Hexagonal TaWIr6 from first principles

The starting structure is a calculated one from the Open Quantum Materials Database.

Structure relaxed by r2SCAN in our DFT code. Relaxed separately: the hybrid HSE06 (our DFT code) and PBEsol (our DFT code).

Computing times, on virtual CPUs of a shared AMD EPYC server
Method | k-points | One run
r2SCAN (our DFT code) | 8×8×9 | 54 s on 1 CPU
PBEsol (our DFT code) | 8×8×9 | 40 s on 1 CPU
rMS-RPBEl (VASP) | 8×8×9 | not given
r2SCAN+D3(BJ) (our DFT code) | 8×8×9 | 42 s on 1 CPU
HSE06 (our DFT code) | 7×7×7 | 46 s on 8 CPUs
HISS+SOC (our DFT code) | 7×7×7 | 3 min on 16 CPUs
One run is the wall time to compute the 8-atom cell from scratch, at fixed geometry with those k-points, plus any analysis of its bands, orbitals and charges, which differs between methods.

The resistivity is only the part that phonons cause in a perfect, ordered crystal, by the Boltzmann equation with harmonic phonons and no thermal expansion. In tests, half of 74 compounds measured 1.1 to 2 times r2SCAN's value, or 1.2 to 2.1 times PBEsol's, in part from their defects. A quarter measured more, carbides often several times as much, and a few about a third less than was computed. Spin-orbit coupling is left out, and can matter with Ir or Ta or W: in tests with Ta, W, Re, Ir and Pt, leaving it out put the resistivity 4 to 36% low. The mean over directions is the inverse of the mean conductivity, and is near a polycrystal's value. HSE06 tends to make a metal's bands too wide and its moments too large, so a GGA is often nearer to measurement.

{"space_group": "P-6m2 (No. 187)", "abc_angstrom": [5.527, 5.527, 4.42], "angles": [90, 90, 120], "sites": [["Ta", "1e", 0.6667, 0.3333, 0], ["W", "1b", 0, 0, 0.5], ["Ir", "3j", 0.1664, 0.3329, 0], ["Ir", "3k", 0.0063, 0.5032, 0.5]]}

Formation energy (eV/atom): r2SCAN gives −0.556, HSE06 gives −0.641, PBEsol gives −0.530
Volume per atom (Å³): r2SCAN gives 14.62, HSE06 gives 14.44, PBEsol gives 14.46
Resistivity from phonons at 300 K (mean over directions), in μΩ cm: r2SCAN gives 14.6, PBEsol gives 13.5
Bulk modulus (GPa): PBEsol gives 372

It has no band gap in r2SCAN, and the states at the Fermi level are mainly Ir d. It has none in HSE06 or HISS+SOC either.

At 0 K, r2SCAN finds no imaginary vibration in a supercell of 96 atoms.